Relaxed structures from a DFT study of interstitial Cr in TiO2 (P42/mnm)

They can include metastable forms and reference structures, such as a clean host or a free molecule. Learned potentials proposed many of the starting structures, and made any amorphous part.

A periodic cell (CrO128Ti64, charge +4, atomic moments summing to 1.8 μB), relaxed in r2SCAN:
193
Lattice="-9.1927 -9.1927 0 9.1927 -9.1927 0 0 -9.1927 11.8124" pbc="T T T"
Ti -4.647 -13.746 0.019
O 1.394 -12.381 0.002
O -1.396 -10.597 0
Ti 4.645 -9.232 0.02
O -3.206 -7.791 0.009
O 5.987 -7.786 0.002
O -5.984 -5.998 0.011
O 3.203 -5.999 0.004
O 1.378 -3.184 0.001
O -1.378 -1.409 0.006
Ti 0.017 -18.393 0.054
Ti -0.012 -4.588 0.053
Ti -2.305 -16.074 1.447
Ti -2.294 -11.489 1.43
Ti 2.297 -11.486 1.436
Ti 2.3 -6.912 1.447
O -0.904 -17.486 1.479
Ti 2.304 -16.097 1.505
O -3.699 -14.668 1.467
O 0.902 -14.687 1.473
O -5.498 -12.873 1.486
O -0.909 -12.896 1.466
O 3.695 -12.874 1.463
Ti -6.898 -11.488 1.519
Ti 6.895 -11.495 1.516
O -8.286 -10.084 1.484
O -3.695 -10.107 1.465
O 0.908 -10.082 1.467
O 5.497 -10.106 1.489
O -5.494 -8.311 1.484
O -0.902 -8.294 1.474
O 3.694 -8.309 1.468
Ti -2.298 -6.881 1.504
O -3.695 -5.478 1.484
O 0.902 -5.494 1.478
O -0.907 -3.705 1.484
O -3.21 -16.982 2.94
O 3.205 -15.194 2.949
Ti -0.021 -13.778 2.897
Ti 4.551 -13.752 2.929
O 1.375 -12.377 2.946
O -1.378 -10.604 2.95
O 7.797 -10.599 2.95
Ti -4.547 -9.232 2.932
Ti 0.016 -9.206 2.9
O -3.203 -7.788 2.949
O 3.206 -5.995 2.942
Ti -0.017 -18.382 2.982
O 1.397 -16.987 2.96
O -1.397 -15.192 2.955
Ti -4.584 -13.805 2.962
O -7.797 -12.383 2.951
O -3.173 -12.39 2.979
O 5.978 -12.382 2.958
O -5.978 -10.598 2.958
O 3.171 -10.592 2.979
Ti 4.577 -9.185 2.963
O 1.393 -7.786 2.957
O -1.395 -5.997 2.962
Ti 0.004 -4.6 2.981
O 0.899 -19.285 4.433
O -0.914 -17.493 4.431
O 3.704 -17.5 4.411
Ti -2.314 -16.102 4.379
Ti 2.327 -16.126 4.43
O -3.694 -14.695 4.431
O 0.946 -14.68 4.41
O 5.49 -14.673 4.41
O -5.5 -12.901 4.426
O -0.888 -12.921 4.446
O 8.292 -12.888 4.432
Ti -6.89 -11.491 4.449
Ti -2.254 -11.531 4.372
Ti 2.237 -11.468 4.378
Ti 6.88 -11.486 4.45
O 0.888 -10.058 4.444
O 5.504 -10.074 4.423
O -0.948 -8.305 4.416
O 3.692 -8.281 4.432
Ti -2.337 -6.859 4.433
Ti 2.306 -6.87 4.381
O 0.911 -5.487 4.432
O 3.634 -12.909 4.453
O -3.633 -10.075 4.458
Ti 0.022 -13.965 5.833
O 3.239 -10.598 5.844
Ti -0.015 -9.011 5.833
Ti 0 -22.969 5.913
O -1.406 -19.786 5.912
Ti -0.004 -18.392 5.913
Ti -4.566 -18.337 5.898
Ti 4.577 -18.347 5.867
O -3.202 -16.98 5.909
O 1.393 -16.983 5.897
O 5.975 -16.963 5.908
O -5.992 -15.19 5.911
O -1.381 -15.222 5.896
O 3.217 -15.21 5.906
Ti -4.639 -13.823 5.902
Ti 4.602 -13.83 5.864
O -7.786 -12.387 5.913
O -3.222 -12.381 5.86
O 5.98 -12.393 5.899
O -5.98 -10.586 5.902
O 1.384 -7.76 5.9
O -1.394 -5.998 5.897
O 1.239 -12.256 6.056
O -1.207 -10.736 6.081
O -0.906 -22.085 7.383
Ti -2.31 -20.694 7.378
Ti 2.311 -20.672 7.385
O -3.723 -19.297 7.382
O 0.905 -19.28 7.381
O -5.516 -17.493 7.382
O -0.906 -17.487 7.382
O 3.69 -17.493 7.381
Ti -6.884 -16.073 7.387
Ti -2.307 -16.099 7.379
Ti 2.319 -16.124 7.383
Ti 6.874 -16.053 7.379
O -8.287 -14.685 7.381
O -3.677 -14.679 7.384
O 0.921 -14.689 7.381
O 5.502 -14.679 7.381
O -1.006 -12.987 7.38
O -5.47 -12.874 7.381
O 3.707 -12.92 7.38
Ti -2.651 -11.539 7.403
Cr -0.005 -11.486 7.369
Ti 2.645 -11.441 7.369
O -3.708 -10.06 7.383
O 1.008 -9.996 7.392
O -0.921 -8.292 7.38
O 1.211 -12.246 8.68
O -1.246 -10.722 8.701
Ti 0.004 -22.974 8.85
O -3.214 -21.585 8.862
O 1.405 -21.578 8.851
O -1.407 -19.785 8.851
O 3.212 -19.78 8.864
Ti -4.551 -18.352 8.862
Ti 0 -18.396 8.85
Ti 4.591 -18.345 8.904
O -3.201 -16.981 8.853
O 1.394 -16.982 8.867
O 5.975 -16.963 8.856
O -7.814 -16.95 8.868
O -5.993 -15.193 8.856
O -1.382 -15.22 8.865
O 3.217 -15.21 8.855
O 7.799 -15.189 8.866
Ti 0.022 -13.965 8.923
Ti -4.631 -13.835 8.866
Ti 4.613 -13.825 8.897
O -3.244 -12.381 8.924
O 3.226 -10.6 8.906
Ti -0.026 -9.016 8.928
O 0.913 -23.872 10.333
O -0.9 -22.08 10.331
O 3.686 -22.099 10.341
Ti -2.304 -20.684 10.313
Ti 2.309 -20.684 10.314
O -3.692 -19.27 10.339
O 0.9 -19.284 10.332
O 5.557 -19.262 10.311
O -5.499 -17.477 10.333
O -0.912 -17.493 10.332
Ti 2.337 -16.119 10.33
Ti 6.865 -16.047 10.334
O -3.694 -14.698 10.332
O 0.948 -14.673 10.347
O -0.888 -12.918 10.32
O 3.631 -12.906 10.305
O 0.884 -10.061 10.317
O 3.702 -17.499 10.354
O 8.245 -17.493 10.353
Ti -6.88 -16.075 10.386
Ti -2.306 -16.107 10.382
O 5.487 -14.672 10.352
Ti -2.226 -11.523 10.388
Ti 2.243 -11.453 10.387
O 1.395 -26.175 11.809
O -1.398 -24.378 11.803
Ti 0.016 -22.984 11.781
O -3.216 -21.574 11.805
O -6.023 -19.783 11.782
O 3.214 -19.79 11.806
Ti -4.612 -18.368 11.801
Ti -0.006 -18.377 11.782
O 1.394 -16.983 11.801
O -1.393 -15.192 11.807
Ti -4.579 -13.795 11.8
O -3.172 -12.388 11.785

A periodic cell (CrO128Ti64, charge +2, atomic moments summing to 1.8 μB), relaxed in r2SCAN:
193
Lattice="-9.1927 -9.1927 0 9.1927 -9.1927 0 0 -9.1927 11.8124" pbc="T T T"
O 1.244 -16.816 -0.001
O -1.375 -15.201 0
Ti -0.002 -13.778 -0.001
Ti 4.615 -13.763 0
O -3.223 -12.372 -0.001
O 1.391 -12.38 -0.001
O -5.842 -10.756 -0.001
O -1.409 -10.588 -0.001
Cr -6.896 -9.191 0
Ti 4.602 -9.198 0.001
Ti 8.924 -9.091 0.002
O -3.194 -7.782 -0.001
O 1.391 -7.79 0
O 6.004 -7.792 0
O -5.962 -5.998 -0.001
O -1.4 -6 -0.001
Ti 4.597 -4.604 -0.001
O 1.363 -3.19 0
O -8.144 -9.97 1.355
O -5.649 -8.412 1.355
O -0.954 -17.493 1.547
Ti -2.324 -16.049 1.478
Ti 2.302 -15.951 1.518
O -3.688 -14.68 1.472
O 0.917 -14.633 1.493
O -5.513 -12.94 1.492
O -0.909 -12.893 1.473
O 3.692 -12.887 1.478
Ti -6.897 -11.621 1.516
Ti -2.26 -11.511 1.486
Ti 2.297 -11.478 1.473
Ti 6.899 -11.51 1.497
O -3.645 -10.078 1.544
O 0.897 -10.086 1.471
O 5.51 -10.085 1.476
O -0.912 -8.294 1.48
O 3.7 -8.293 1.47
Ti -2.287 -6.88 1.49
Ti 2.301 -6.899 1.474
O -3.68 -5.471 1.475
O 0.904 -5.494 1.479
O -0.916 -3.716 1.477
O 1.398 -16.954 2.944
Ti 4.618 -13.762 2.947
O -5.994 -10.617 2.943
O 3.199 -10.587 2.95
O 7.854 -10.611 2.934
Ti 0.003 -9.193 2.945
Ti 4.607 -9.186 2.938
O -3.258 -7.768 2.933
O 1.396 -7.793 2.95
Ti 0.06 -18.374 2.984
O -3.212 -16.966 2.962
O -1.397 -15.176 2.955
O 3.225 -15.183 2.967
Ti -4.581 -13.805 2.987
Ti -0.015 -13.767 2.99
O -7.821 -12.39 2.967
O -3.2 -12.396 2.955
O 1.385 -12.375 2.953
O 5.997 -12.37 2.962
O -1.384 -10.608 2.963
Ti -4.653 -9.194 2.978
O -1.4 -6.01 2.961
O 3.21 -6.006 2.954
Ti -0.016 -4.622 2.952
O 0.921 -19.277 4.441
O -0.879 -17.486 4.409
O 3.676 -17.488 4.438
Ti -2.285 -16.09 4.423
O -3.689 -14.689 4.444
O 0.898 -14.679 4.429
O 5.501 -14.678 4.428
O -5.496 -12.894 4.428
O -0.91 -12.885 4.444
O 3.696 -12.883 4.424
O 8.286 -12.894 4.428
Ti -2.318 -11.487 4.429
Ti 2.295 -11.488 4.41
Ti 6.923 -11.467 4.438
O -3.719 -10.085 4.407
O 0.903 -10.082 4.433
O 5.51 -10.083 4.422
O -0.915 -8.297 4.422
O 3.69 -8.3 4.431
Ti -2.329 -6.914 4.431
Ti 2.305 -6.895 4.415
O 0.901 -5.496 4.425
Ti 2.289 -16.082 4.463
Ti -6.88 -11.49 4.458
O 1.398 -21.581 5.907
O -1.399 -19.769 5.91
Ti -0.003 -18.377 5.928
Ti 4.599 -18.388 5.925
O -3.2 -16.997 5.899
O 1.39 -16.976 5.91
O -5.997 -15.185 5.904
O -1.4 -15.198 5.914
O 3.197 -15.183 5.908
Ti -4.595 -13.783 5.924
Ti -0.009 -13.797 5.925
Ti 4.602 -13.777 5.885
O -3.201 -12.376 5.914
O 1.397 -12.39 5.903
O 5.994 -12.375 5.896
O -5.987 -10.596 5.911
O -1.4 -10.576 5.902
O 3.204 -10.597 5.901
Ti -0.006 -9.185 5.885
Ti 4.597 -9.195 5.882
O -3.198 -7.804 5.908
O 1.389 -7.784 5.9
O -1.398 -6.004 5.896
Ti -0.005 -4.599 5.887
Ti 2.304 -11.493 7.346
O -0.909 -22.077 7.367
Ti -2.311 -20.677 7.385
Ti 2.288 -20.677 7.396
O -3.72 -19.28 7.401
O 0.904 -19.273 7.379
O -5.518 -17.489 7.371
O -0.916 -17.491 7.388
O 3.691 -17.49 7.378
Ti -6.912 -16.085 7.353
Ti -2.33 -16.106 7.371
Ti 2.3 -16.085 7.399
Ti 6.912 -16.085 7.379
O -8.295 -14.679 7.382
O -3.693 -14.679 7.382
O 0.898 -14.689 7.387
O 5.504 -14.688 7.366
O -5.499 -12.884 7.385
O -0.908 -12.894 7.383
O 3.695 -12.894 7.382
Ti -2.273 -11.467 7.375
O -3.683 -10.082 7.388
O 0.918 -10.085 7.372
O -0.88 -8.295 7.403
Ti -0.015 -22.961 8.824
O -1.386 -19.8 8.849
Ti -4.661 -18.399 8.826
O 5.979 -16.965 8.847
O -5.971 -15.183 8.843
O -1.403 -15.203 8.848
Ti 4.607 -13.808 8.821
O -3.199 -12.37 8.849
O 1.369 -12.389 8.844
Ti 0.054 -9.188 8.832
O -3.201 -21.59 8.855
O 1.384 -21.567 8.857
O 3.198 -19.779 8.861
Ti -0.013 -18.388 8.871
Ti 4.592 -18.379 8.865
O -7.797 -16.956 8.868
O -3.259 -16.961 8.877
O 1.395 -16.986 8.861
O 3.209 -15.198 8.858
O 7.794 -15.176 8.856
Ti -4.582 -13.756 8.858
Ti -0.025 -13.812 8.863
O -1.341 -10.611 8.877
O 3.197 -10.619 8.867
O 0.915 -23.826 10.319
O -0.909 -22.086 10.339
O 3.69 -22.079 10.332
Ti -2.276 -20.72 10.33
Ti 2.294 -20.674 10.336
O -3.644 -19.272 10.265
O 0.894 -19.28 10.34
O 5.506 -19.278 10.33
O -0.915 -17.488 10.335
O 3.697 -17.486 10.339
O 8.239 -17.495 10.267
Ti -2.308 -16.068 10.309
Ti 2.296 -16.097 10.338
Ti 6.856 -16.06 10.322
Ti -6.891 -15.954 10.294
O -3.683 -14.665 10.333
O 0.902 -14.686 10.333
O 5.503 -14.681 10.338
O -0.919 -12.908 10.336
O 3.678 -12.94 10.319
Ti 2.29 -11.624 10.295
Ti -2.308 -11.5 10.318
O -5.648 -17.603 10.457
O 1.05 -9.97 10.456
O 5.994 -21.573 11.811
O 3.204 -19.782 11.81
Ti -4.329 -18.48 11.809
Ti -0.008 -18.376 11.809
O 3.204 -15.194 11.811
Ti -0.022 -13.813 11.81
O -1.405 -10.598 11.811

A periodic cell (CrO128Ti64), relaxed in r2SCAN:
193
Lattice="-9.1927 -9.1927 0 9.1927 -9.1927 0 0 -9.1927 11.8124" pbc="T T T"
O -1.379 -15.21 0.001
Ti 0.048 -13.828 0
O -3.215 -12.372 0
O 1.397 -12.385 0.002
O 5.979 -12.397 0
O -5.753 -10.766 0.002
O -1.389 -10.601 0
O 3.208 -10.6 0.001
Ti -4.306 -9.301 -0.001
Cr -6.895 -9.205 0.002
Ti 4.6 -9.197 0.003
Ti 8.905 -9.084 0.004
O -3.18 -7.775 0
O 1.39 -7.789 0.001
O 5.987 -7.788 0.002
O -5.962 -6.037 0.002
O -1.381 -5.992 0.002
O 3.201 -6.005 -0.001
Ti -4.607 -4.619 0.006
Ti 4.547 -4.561 0.002
O -1.414 -1.42 0.002
O -8.188 -9.935 1.382
O -5.605 -8.456 1.38
Ti 2.295 -16.105 1.474
Ti -2.342 -16.037 1.485
O -3.697 -14.673 1.468
O 0.925 -14.653 1.5
O -5.519 -12.93 1.5
O -0.896 -12.907 1.468
O 3.685 -12.905 1.479
Ti -6.894 -11.474 1.468
Ti -2.243 -11.536 1.485
Ti 2.301 -11.491 1.481
Ti 6.874 -11.535 1.487
O 0.908 -10.088 1.473
O 5.507 -10.089 1.478
O -0.904 -8.3 1.483
O 3.694 -8.3 1.473
Ti -2.261 -6.87 1.492
Ti 2.299 -6.895 1.477
O -3.68 -5.485 1.477
O 0.916 -5.485 1.476
O -0.913 -3.714 1.477
O -0.988 -17.497 1.552
O -3.606 -10.081 1.55
O 7.835 -10.626 2.937
Ti 4.603 -9.191 2.946
O -3.236 -7.767 2.937
Ti 0.01 -18.405 2.985
O -3.226 -16.963 2.966
O 1.388 -16.989 2.962
O -1.402 -15.179 2.958
O 3.222 -15.213 2.957
Ti -4.602 -13.787 2.963
Ti 0.009 -13.79 2.964
Ti 4.584 -13.808 2.953
O -7.817 -12.369 2.959
O -3.193 -12.401 2.956
O 1.39 -12.376 2.96
O 5.986 -12.389 2.963
O -5.983 -10.594 2.962
O -1.366 -10.618 2.965
O 3.205 -10.596 2.954
Ti -4.611 -9.182 2.98
Ti 0.01 -9.201 2.953
O 1.396 -7.794 2.952
O -1.385 -6.004 2.962
O 3.21 -6.013 2.959
Ti 0.025 -4.587 2.951
O 0.903 -19.287 4.444
O -0.896 -17.486 4.422
O 3.694 -17.488 4.442
Ti -2.298 -16.087 4.432
Ti 2.292 -16.084 4.425
O -3.694 -14.687 4.443
O 0.904 -14.687 4.431
O 5.501 -14.687 4.433
O -5.498 -12.894 4.432
O -0.902 -12.893 4.441
O 3.692 -12.896 4.428
O 8.289 -12.897 4.431
Ti -6.887 -11.499 4.425
Ti -2.3 -11.495 4.43
Ti 2.304 -11.494 4.436
Ti 6.907 -11.492 4.432
O -3.7 -10.095 4.422
O 0.909 -10.085 4.436
O 5.51 -10.087 4.423
O -0.911 -8.302 4.423
O 3.69 -8.306 4.433
Ti -2.308 -6.902 4.432
Ti 2.303 -6.898 4.431
O 0.908 -5.495 4.426
O -1.4 -19.781 5.907
Ti -0.001 -18.379 5.922
O -3.196 -16.994 5.907
O 1.389 -16.984 5.907
O -5.994 -15.189 5.908
O -1.396 -15.194 5.914
O 3.198 -15.19 5.906
Ti -4.593 -13.793 5.914
Ti -0.003 -13.789 5.913
Ti 4.6 -13.792 5.902
O -7.794 -12.393 5.906
O -3.199 -12.386 5.913
O 1.399 -12.392 5.908
O 5.994 -12.388 5.9
O -5.987 -10.598 5.909
O -1.399 -10.586 5.908
O 3.208 -10.598 5.908
Ti -4.596 -9.204 5.919
Ti 0 -9.185 5.896
Ti 4.598 -9.203 5.892
O -3.196 -7.802 5.906
O 1.392 -7.791 5.905
O -1.396 -6.003 5.901
Ti -0.002 -4.596 5.898
O -0.901 -22.087 7.372
Ti -2.297 -20.686 7.382
Ti 2.295 -20.683 7.38
O -3.699 -19.288 7.392
O 0.907 -19.276 7.381
O -5.498 -17.486 7.372
O -0.913 -17.495 7.392
O 3.689 -17.496 7.379
Ti -6.901 -16.083 7.385
Ti -2.309 -16.09 7.383
Ti 2.294 -16.087 7.379
Ti 6.898 -16.087 7.382
O -8.289 -14.687 7.382
O -3.693 -14.685 7.383
O 0.906 -14.685 7.386
O 5.499 -14.689 7.372
O -5.503 -12.895 7.387
O -0.904 -12.895 7.381
O 3.694 -12.896 7.383
Ti -2.287 -11.487 7.38
Ti 2.304 -11.5 7.391
O -3.683 -10.087 7.39
O 0.904 -10.094 7.372
O -0.894 -8.294 7.392
O -1.369 -19.812 8.848
Ti -4.608 -18.374 8.829
O 5.965 -16.965 8.849
Ti 0.019 -9.206 8.836
Ti 0.007 -22.985 8.85
O -3.193 -21.594 8.856
O 1.388 -21.569 8.855
O 3.202 -19.788 8.862
Ti -0.006 -18.391 8.869
Ti 4.587 -18.381 8.861
O -7.804 -16.986 8.854
O -3.238 -16.956 8.877
O 1.393 -16.986 8.86
O -5.972 -15.212 8.856
O -1.387 -15.193 8.851
O 3.208 -15.206 8.855
O 7.791 -15.181 8.858
Ti -4.615 -13.798 8.862
Ti 0.015 -13.773 8.862
Ti 4.587 -13.793 8.851
O -3.209 -12.384 8.852
O 1.376 -12.368 8.856
O -1.36 -10.621 8.877
O 3.212 -10.592 8.852
O 0.925 -23.846 10.315
O -0.897 -22.101 10.346
O 3.682 -22.097 10.338
Ti -2.256 -20.739 10.327
Ti 2.299 -20.686 10.337
O -3.605 -19.274 10.262
O 0.904 -19.282 10.341
O 5.502 -19.281 10.332
O -0.91 -17.492 10.337
O 3.69 -17.494 10.341
O 8.205 -17.499 10.264
Ti -6.891 -16.101 10.34
Ti 2.294 -16.092 10.334
Ti -2.279 -16.047 10.324
Ti 6.842 -16.045 10.326
O -3.682 -14.675 10.336
O 0.912 -14.678 10.334
O 5.494 -14.675 10.346
O -0.915 -12.904 10.336
O 3.673 -12.931 10.314
Ti -2.329 -11.513 10.32
Ti 2.303 -11.475 10.345
O -5.603 -17.648 10.435
O 1.007 -9.934 10.432
O 1.171 -26.015 11.811
Ti -0.004 -18.385 11.811
Ti 0.013 -13.768 11.808
O 1.369 -12.357 11.811

A periodic cell (CrO128Ti64, charge +6), relaxed in r2SCAN:
193
Lattice="-9.1927 -9.1927 0 9.1927 -9.1927 0 0 -9.1927 11.8124" pbc="T T T"
O 1.393 -16.984 0.004
O -1.394 -15.217 0
Ti -0.054 -13.755 0.023
O -3.239 -12.384 0.002
O 1.38 -12.398 0.002
O -6.009 -10.644 0.028
O -1.436 -10.611 0.028
O 3.212 -10.622 0.01
Ti 4.64 -9.254 0.029
Ti -0.036 -9.218 0.02
O 5.984 -7.815 0.01
Ti -4.558 -4.605 0.032
O -3.17 -3.204 0.026
O 1.374 -3.222 0.001
O -1.355 -1.438 0.004
Ti 2.275 -16.022 1.441
O -3.654 -14.687 1.438
Ti -6.977 -11.609 1.4
Ti 2.322 -6.987 1.44
Ti -2.314 -6.928 1.381
O 0.933 -5.551 1.429
O -0.925 -17.529 1.454
Ti -2.264 -16.128 1.484
O 0.897 -14.67 1.466
O -5.545 -12.946 1.503
O -0.968 -12.916 1.506
O 3.701 -12.91 1.478
Ti -2.408 -11.463 1.469
Ti 2.272 -11.52 1.51
Ti 7.023 -11.549 1.486
O -8.223 -10.072 1.511
O -3.732 -10.064 1.503
O 0.891 -10.113 1.475
O 5.561 -10.103 1.5
O -5.549 -8.302 1.458
O -0.912 -8.313 1.479
O 3.707 -8.342 1.473
O -3.681 -5.514 1.479
O -0.904 -3.79 1.467
Ti -4.544 -13.966 2.843
Ti 0.014 -18.251 2.912
O -3.22 -16.98 2.944
O 1.373 -16.919 2.94
O 3.219 -15.195 2.949
Ti -0.013 -13.829 2.933
O 6.012 -12.391 2.932
O -1.417 -10.619 2.936
Ti 4.603 -9.226 2.934
Ti -4.583 -8.953 2.874
O 1.404 -7.825 2.945
O -1.395 -6.051 2.931
Ti 0.036 -4.835 2.883
O -1.383 -15.224 2.95
Ti 4.587 -13.8 2.956
O -7.935 -12.396 2.955
O 1.385 -12.407 2.959
O 3.207 -10.615 2.954
Ti 0.016 -9.188 2.955
O -3.193 -7.777 2.962
O 3.218 -6.041 2.954
O -3.419 -12.279 3.072
O -5.793 -10.724 3.105
O 8.025 -10.743 3.068
Ti 0.463 -20.812 4.429
O 1.015 -19.082 4.428
O -0.944 -17.502 4.428
O 3.67 -17.493 4.429
Ti -2.323 -16.121 4.429
Ti 2.285 -16.033 4.429
O -3.686 -14.684 4.427
O 0.905 -14.677 4.43
O 5.53 -14.69 4.428
O 8.308 -12.98 4.429
O -5.559 -12.936 4.426
O -0.929 -12.938 4.429
O 3.711 -12.899 4.429
Ti -2.106 -11.516 4.429
Ti 2.297 -11.505 4.427
Ti 6.739 -11.526 4.434
Cr -5.03 -11.365 4.432
O -3.713 -10.117 4.427
O 0.887 -10.119 4.427
O 5.54 -10.092 4.429
O -0.906 -8.309 4.427
O 3.707 -8.337 4.43
Ti 2.348 -6.963 4.43
Ti -2.247 -6.859 4.428
O 0.914 -5.57 4.431
O -1.168 -19.935 5.789
O -3.431 -12.274 5.769
O -5.798 -10.723 5.753
O 1.258 -21.59 5.903
Ti 0.019 -18.257 5.949
O -3.219 -16.979 5.912
O 1.371 -16.918 5.917
O -5.972 -15.231 5.902
O -1.38 -15.224 5.905
O 3.218 -15.195 5.909
Ti -0.005 -13.816 5.932
Ti 4.593 -13.807 5.901
O 1.386 -12.405 5.898
O 6.011 -12.394 5.929
O -1.418 -10.617 5.918
O 3.209 -10.613 5.901
Ti 0.032 -9.199 5.902
Ti 4.603 -9.225 5.926
O -3.193 -7.779 5.892
O 1.406 -7.826 5.912
O -1.397 -6.053 5.927
Ti 4.614 -18.153 5.99
Ti -4.532 -13.957 6.008
Ti 0.023 -4.827 5.988
O 0.97 -19.266 7.345
O -0.972 -12.912 7.35
Ti 2.284 -11.518 7.346
O -0.905 -22.176 7.391
Ti -2.181 -20.734 7.385
O -3.629 -19.295 7.359
O -5.484 -17.533 7.384
O -0.925 -17.532 7.404
O 3.644 -17.495 7.4
Ti -6.863 -16.17 7.413
Ti -2.254 -16.125 7.368
Ti 2.275 -16.02 7.417
O -8.261 -14.745 7.429
O -3.649 -14.683 7.415
O 0.897 -14.668 7.391
O 5.51 -14.709 7.378
O -5.544 -12.944 7.353
O 3.7 -12.909 7.378
Ti -2.378 -11.459 7.405
O -3.733 -10.064 7.355
O 0.891 -10.112 7.38
O -0.913 -8.314 7.378
Ti 2.214 -20.805 7.455
Ti 6.882 -16.132 7.476
O -3.171 -21.588 8.833
O 3.182 -19.839 8.83
Ti -4.552 -18.434 8.835
O -3.208 -17.005 8.845
Ti -0.042 -13.761 8.848
Ti 4.639 -13.797 8.822
O -1.435 -10.609 8.833
O 3.211 -10.62 8.845
Ti -0.028 -9.204 8.839
Ti -0.03 -23.047 8.915
O 1.374 -21.609 8.855
O -1.354 -19.825 8.858
Ti 0.059 -18.43 8.894
Ti 4.539 -18.443 8.911
O -7.794 -17.014 8.861
O 1.39 -16.985 8.852
O 5.971 -17.016 8.868
O -5.98 -15.222 8.858
O -1.392 -15.216 8.855
O 3.208 -15.198 8.866
O 7.793 -15.232 8.876
Ti -4.641 -13.779 8.922
O -3.235 -12.383 8.857
O 1.38 -12.393 8.854
O -0.918 -22.104 10.339
Ti -2.306 -20.7 10.333
O -3.698 -19.312 10.336
O 0.909 -19.309 10.349
O 5.494 -19.313 10.335
O -5.503 -17.529 10.323
O -0.903 -17.524 10.323
O 3.686 -17.528 10.346
O 8.291 -17.524 10.345
Ti -6.903 -16.093 10.336
Ti -2.314 -16.129 10.28
Ti 2.301 -16.107 10.333
O -3.691 -14.691 10.329
O 0.893 -14.697 10.312
O 5.498 -14.692 10.339
O -0.917 -12.909 10.333
O 3.687 -12.899 10.315
Ti 2.313 -11.483 10.265
O 0.909 -10.115 10.323
O 0.895 -23.894 10.356
O 3.689 -22.093 10.351
Ti 2.314 -20.678 10.405
Ti 6.877 -16.131 10.387
Ti -2.308 -11.512 10.352
Ti 4.542 -13.782 11.741
Ti -4.655 -18.436 11.759
O -3.22 -17.013 11.801
O 1.396 -17.014 11.807
O -5.982 -15.198 11.803
O -1.397 -15.231 11.792
O 3.209 -15.222 11.811
Ti -0.027 -13.856 11.763
Ti 0.06 -9.238 11.781
